Orthorhombic CdZnSn4O10 from first principles

The starting structure is that of ZnSn2O5 (Cmcm), with half of the Zn replaced by Cd in one ordered arrangement.

How was it computed?
We optimised the atoms and lattice with plane-wave r2SCAN in VASP, keeping the symmetry. We then ran the hybrid HSE06@PBE (GPAW) on the result. For comparison we relaxed it with PBEsol (Quantum ESPRESSO).

Computing times, on virtual CPUs of a shared AMD EPYC server
Method | k-points | One run
r2SCAN (VASP) | 2×7×7 | not given
r2SCAN (GPAW) | 2×7×7 | 32 min on 8 CPUs
PBEsol (Quantum ESPRESSO) | 2×7×7 | not given
LAK (VASP) | 2×7×7 | not given
HSE06@PBE (GPAW) | 1×4×4 | 3.4 min on 8 CPUs
One run is the wall time to compute the 16-atom cell from scratch, at fixed geometry with those k-points, plus any analysis of its bands, orbitals and charges, which differs between methods.

What does the calculation predict?
Method | Band gap (eV) | Formation energy (eV/atom) | Volume per atom (Å³) | Harmonic-mean electron mass (m_e)
r2SCAN | 1.31 | −1.708 | 13.66 | 0.229
HSE06@PBE | 2.36 | n/a | n/a | n/a
PBEsol | 0.70 | −1.562 | 13.66 | n/a

In r2SCAN the gap is indirect; the valence edge is mainly O p; the conduction edge is mainly Sn s and O s.

What is known of its stability?
At 0 K, the machine-learned potential MACE-MPA-0 finds it unstable, with imaginary vibration in a supercell of 64 atoms (down to 44i cm⁻¹).

Where are the atoms?
data_CdZnSn4O10
_symmetry_space_group_name_H-M 'Amm2'
_symmetry_Int_Tables_number 38
_cell_length_a 10.542
_cell_length_b 3.939
_cell_length_c 10.53
_cell_angle_alpha 90
_cell_angle_beta 90
_cell_angle_gamma 90
loop_
_atom_site_label
_atom_site_fract_x
_atom_site_fract_y
_atom_site_fract_z
O1 0.5 0 0.7979
O2 0 0 0.2211
O3 0.2992 0 0.306
O4 0.1869 0 0.6916
O5 0.132 0 0.9473
O6 0.3522 0 0.0471
Zn1 0 0 0.8168
Cd1 0.5 0 0.1871
Sn1 0.1781 0 0.1335
Sn2 0.309 0 0.8632

Zn has 6 O at 1.96 to 2.37 Å; Cd has 6 O at 2.15 to 2.46 Å; Sn has 6 O at 1.99 to 2.22 Å.